Relaxed structures: CoNi2Cu2

In CoNi2Cu2, a fraction x of the Cu atoms was replaced by Pt. Every composition used one cell of 10 atoms with 4 of these sites, and the atoms and the lattice relaxed.

CoNi2Cu2 (C2), spin-polarized, relaxed in r2SCAN (VASP):
{"group": "C2", "cell": {"a": 4.34, "b": 12.381, "c": 2.48, "beta": 124.83}, "sites": [["Co", "2a", 0, 0.2015, 0], ["Cu", "2a", 0, 0.4006, 0], ["Cu", "2a", 0, 0.5988, 0], ["Ni", "2a", 0, 0.0011, 0], ["Ni", "2a", 0, 0.798, 0]]}

CoNi2Cu2 (C2), spin-polarized, relaxed in PBEsol (VASP):
{"group": "C2", "cell": {"a": 4.295, "b": 12.366, "c": 2.472, "beta": 125.12}, "sites": [["Co", "2a", 0, 0.7981, 0], ["Cu", "2a", 0, 0.4004, 0], ["Cu", "2a", 0, 0.5996, 0], ["Ni", "2a", 0, 0.203, 0], ["Ni", "2a", 0, 0.9989, 0]]}

Co2Ni4Cu3Pt (C2), spin-polarized, relaxed in PBEsol (VASP):
{"group": "C2", "cell": {"a": 4.348, "b": 12.562, "c": 4.349, "beta": 109.64}, "sites": [["Co", "2a", 0, 0.7958, 0], ["Co", "2b", 0, 0.2957, 0.5], ["Cu", "2a", 0, 0.4012, 0], ["Cu", "2a", 0, 0.6004, 0], ["Cu", "2b", 0, 0.1021, 0.5], ["Ni", "2a", 0, 0.0033, 0], ["Ni", "2a", 0, 0.2031, 0], ["Ni", "2b", 0, 0.5025, 0.5], ["Ni", "2b", 0, 0.6979, 0.5], ["Pt", "2b", 0, 0.898, 0.5]]}

CoNi2CuPt (C2), spin-polarized, relaxed in PBEsol (VASP):
{"group": "C2", "cell": {"a": 4.395, "b": 12.746, "c": 4.402, "beta": 109.67}, "sites": [["Co", "2a", 0, 0.7987, 0], ["Co", "2b", 0, 0.2973, 0.5], ["Cu", "2a", 0, 0.3985, 0], ["Cu", "2b", 0, 0.1018, 0.5], ["Ni", "2a", 0, 0.2051, 0], ["Ni", "2a", 0, 0.9998, 0], ["Ni", "2b", 0, 0.4998, 0.5], ["Ni", "2b", 0, 0.7002, 0.5], ["Pt", "2a", 0, 0.6017, 0], ["Pt", "2b", 0, 0.8972, 0.5]]}

Co2Ni4CuPt3 (C2), spin-polarized, relaxed in PBEsol (VASP):
{"group": "C2", "cell": {"a": 4.429, "b": 12.906, "c": 4.429, "beta": 108.07}, "sites": [["Co", "2a", 0, 0.797, 0], ["Co", "2b", 0, 0.2964, 0.5], ["Cu", "2b", 0, 0.1023, 0.5], ["Ni", "2a", 0, 0.0029, 0], ["Ni", "2a", 0, 0.2007, 0], ["Ni", "2b", 0, 0.5027, 0.5], ["Ni", "2b", 0, 0.7005, 0.5], ["Pt", "2a", 0, 0.3962, 0], ["Pt", "2a", 0, 0.6039, 0], ["Pt", "2b", 0, 0.8973, 0.5]]}

CoNi2Pt2 (C2), spin-polarized, relaxed in r2SCAN (VASP):
{"group": "C2", "cell": {"a": 4.507, "b": 13.152, "c": 2.665, "beta": 126.24}, "sites": [["Co", "2b", 0, 0.797, 0.5], ["Ni", "2b", 0, 0.0015, 0.5], ["Ni", "2b", 0, 0.2024, 0.5], ["Pt", "2b", 0, 0.3955, 0.5], ["Pt", "2b", 0, 0.6036, 0.5]]}

CoNi2Pt2 (started in C2), spin-polarized, relaxed in PBEsol (VASP):
{"group": "Imm2", "cell": {"a": 2.641, "b": 3.585, "c": 13.097}, "sites": [["Co", "2a", 0, 0, 0.7968], ["Ni", "2a", 0, 0, 0.0003], ["Ni", "2a", 0, 0, 0.2035], ["Pt", "2a", 0, 0, 0.3958], ["Pt", "2a", 0, 0, 0.6036]]}
